Relaxed structures: HfZr2N3

The amount of C in HfZr2N3 was varied, by putting it in place of one N atom (next to 4 Hf and 2 Zr) in cells of 30 and 12 atoms. In each cell the atoms and the lattice relaxed.

HfZr2N3 (I4/mmm), relaxed in r2SCAN (VASP):
{"group": "I4/mmm", "cell": {"a": 3.224, "c": 13.726}, "sites": [["Hf", "2b", 0, 0, 0.5], ["N", "2a", 0, 0, 0], ["N", "4e", 0, 0, 0.3401], ["Zr", "4e", 0, 0, 0.1712]]}

C substituting for N (next to 4 Hf and 2 Zr) in HfZr2N3 (I4/mmm), 6.67% C, relaxed in r2SCAN (VASP):
{"group": "I4/m", "cell": {"a": 7.222, "c": 13.744}, "sites": [["C", "2a", 0, 0, 0], ["Hf", "2b", 0, 0, 0.5], ["Hf", "8h", 0.0976, 0.7027, 0], ["N", "4e", 0, 0, 0.3402], ["N", "8h", 0.1002, 0.7026, 0.5], ["N", "16i", 0.1, 0.6984, 0.1608], ["Zr", "4e", 0, 0, 0.1691], ["Zr", "16i", 0.1006, 0.7, 0.3293]]}

C substituting for N (next to 4 Hf and 2 Zr) in HfZr2N3 (I4/mmm), 6.67% C, relaxed in PBE (VASP):
{"group": "I4/m", "cell": {"a": 7.247, "c": 13.76}, "sites": [["C", "2a", 0, 0, 0], ["Hf", "2b", 0, 0, 0.5], ["Hf", "8h", 0.0977, 0.7023, 0], ["N", "4e", 0, 0, 0.3379], ["N", "8h", 0.1001, 0.7024, 0.5], ["N", "16i", 0.1, 0.6987, 0.1629], ["Zr", "4e", 0, 0, 0.1678], ["Zr", "16i", 0.1004, 0.7001, 0.3309]]}

C substituting for N (next to 4 Hf and 2 Zr) in HfZr2N3 (I4/mmm), 16.7% C, relaxed in r2SCAN (VASP):
12
Lattice="3.236 3.236 0 3.2435 -3.2435 0 -1.618 -1.618 -6.8778" pbc="T T T"
Zr 1.622 -1.622 -4.555
N 0 0 -4.627
N 3.24 -0.004 -4.627
Zr 1.618 1.618 -4.588
N 1.622 -1.622 -2.251
Zr 0 0 -2.29
Zr 3.24 -0.004 -2.322
N 1.618 1.618 -2.251
Hf 1.622 -1.622 0
C 0 0 0
N 3.24 -0.004 0
Hf 1.618 1.618 0

C substituting for N (next to 4 Hf and 2 Zr) in HfZr2N3 (I4/mmm), 16.7% C, relaxed in PBE (VASP):
12
Lattice="3.2451 3.2451 0 3.2519 -3.2519 0 -1.6225 -1.6225 -6.8952" pbc="T T T"
Zr 1.626 -1.626 -4.575
N 0 0 -4.629
N 3.248 -0.003 -4.627
Zr 1.623 1.623 -4.602
N 1.626 -1.626 -2.268
Zr 0 0 -2.293
Zr 3.248 -0.003 -2.32
N 1.623 1.623 -2.266
Hf 1.626 -1.626 0
C 0 0 0
N 3.248 -0.003 0
Hf 1.623 1.623 0
